Relaxed structures: HfSi2N4

The amount of Sb in HfSi2N4 was varied, by putting it in place of one Si atom (4-fold site) in cells of 28 and 14 atoms. In each cell the atoms and the lattice relaxed.

Sb substituting for Si (4-fold site) in HfSi2N4 (Imma), 12.5% Sb, relaxed in r2SCAN (VASP):
28
Lattice="0 0 5.7525 5.9822 0 0 0 8.724 0" pbc="T T T"
N 2.991 2.445 0.023
Sb 0 1.017 1.438
Si 2.991 3.362 1.438
N 1.317 4.335 1.438
N 4.665 4.335 1.438
Hf 1.45 6.441 1.438
Hf 4.532 6.441 1.438
N 1.866 8.599 1.438
N 4.116 8.599 1.438
N 0 2.407 2.924
N 2.991 2.445 2.854
Si 0 4.227 2.889
N 0 6.756 2.881
Si 2.991 8.375 2.925
N 2.991 6.539 2.955
Hf 1.57 2.169 4.314
Hf 4.412 2.169 4.314
N 1.308 4.447 4.314
N 4.674 4.447 4.314
Si 2.991 5.431 4.314
Si 0 7.654 4.314
N 1.676 8.681 4.314
N 4.306 8.681 4.314
N 0 2.407 5.705
Si 0 4.227 5.74
N 2.991 6.539 5.674
N 0 6.756 5.748
Si 2.991 8.375 5.704

Sb substituting for Si (4-fold site) in HfSi2N4 (Imma), 12.5% Sb, relaxed in PBEsol (VASP):
28
Lattice="0 0 5.7725 5.9641 0 0 0 8.6507 0" pbc="T T T"
N 2.982 2.394 0.022
Sb 0 1.024 1.443
Si 2.982 3.328 1.443
N 1.328 4.289 1.443
N 4.637 4.289 1.443
Hf 1.456 6.382 1.443
Hf 4.508 6.382 1.443
N 1.851 8.54 1.443
N 4.113 8.54 1.443
N 0 2.401 2.938
N 2.982 2.394 2.865
Si 0 4.234 2.909
N 0 6.649 2.895
Si 2.982 8.332 2.933
N 2.982 6.493 2.964
Hf 1.558 2.144 4.329
Hf 4.406 2.144 4.329
N 1.313 4.418 4.329
N 4.651 4.418 4.329
Si 2.982 5.382 4.329
Si 0 7.574 4.329
N 1.653 8.599 4.329
N 4.311 8.599 4.329
N 0 2.401 5.721
Si 0 4.234 5.75
N 2.982 6.493 5.694
Si 2.982 8.332 5.726
N 0 6.649 5.764

Sb substituting for Si (4-fold site) in HfSi2N4 (Imma), 25% Sb, relaxed in r2SCAN (VASP):
14
Lattice="-3.0827 4.4923 2.8622 3.0827 4.4923 -2.8622 -3.0827 -4.4923 -2.8622" pbc="T T T"
Sb 0 0.928 -4.293
N -3.083 2.617 -2.852
Si 0 4.173 -2.894
Si -3.083 -0.319 -2.831
N 0 2.369 -2.843
N -4.392 0.004 -1.431
N -1.773 0.004 -1.431
Hf -4.55 2.2 -1.431
Hf -1.616 2.2 -1.431
N -1.137 4.401 -1.431
N 1.137 4.401 -1.431
N 0 2.369 -0.02
N -3.083 2.617 -0.01
Si -3.083 3.484 1.431

Sb substituting for Si (4-fold site) in HfSi2N4 (Imma), 25% Sb, relaxed in PBEsol (VASP):
14
Lattice="-3.0707 4.4737 2.8662 3.0707 4.4737 -2.8662 -3.0707 -4.4737 -2.8662" pbc="T T T"
Sb 0 0.909 -4.299
N -3.071 2.61 -2.85
Si 0 4.165 -2.898
Si -3.071 -0.309 -2.834
N 0 2.356 -2.845
N -4.388 -0.002 -1.433
N -1.753 -0.002 -1.433
Hf -4.535 2.182 -1.433
Hf -1.606 2.182 -1.433
N -1.136 4.386 -1.433
N 1.136 4.386 -1.433
N 0 2.356 -0.021
N -3.071 2.61 -0.016
Si -3.071 3.486 1.433
